Relaxed structures: Ti3Pt

A uniaxial stress strained Ti3Pt along [111]. Positive strain is tensile. The atoms and the rest of the lattice relaxed, so that the only stress is the imposed one.

Ti3Pt (Pm-3n), -1.5% uniaxial strain along [111], relaxed in PBE (VASP):
{"group": "R-3c", "cell": {"a": 7.166, "c": 8.598}, "sites": [["Pt", "6b", 0, 0, 0], ["Ti", "18e", 0, 0.2489, 0.75]]}

Ti3Pt (Pm-3n), +1.5% uniaxial strain along [111], relaxed in PBE (VASP):
{"group": "R-3c", "cell": {"a": 7.091, "c": 8.86}, "sites": [["Pt", "6b", 0, 0, 0], ["Ti", "18e", 0, 0.2511, 0.25]]}

Ti3Pt (Pm-3n), +3% uniaxial strain along [111], relaxed in PBE (VASP):
{"group": "R-3c", "cell": {"a": 7.059, "c": 8.991}, "sites": [["Pt", "6b", 0, 0, 0], ["Ti", "18e", 0, 0.252, 0.25]]}

Ti3Pt (Pm-3n), +3% uniaxial strain along [111], other dimensions held, relaxed in PBE (VASP):
{"group": "R-3c", "cell": {"a": 7.127, "c": 8.991}, "sites": [["Pt", "6b", 0, 0, 0], ["Ti", "18e", 0, 0.2519, 0.25]]}
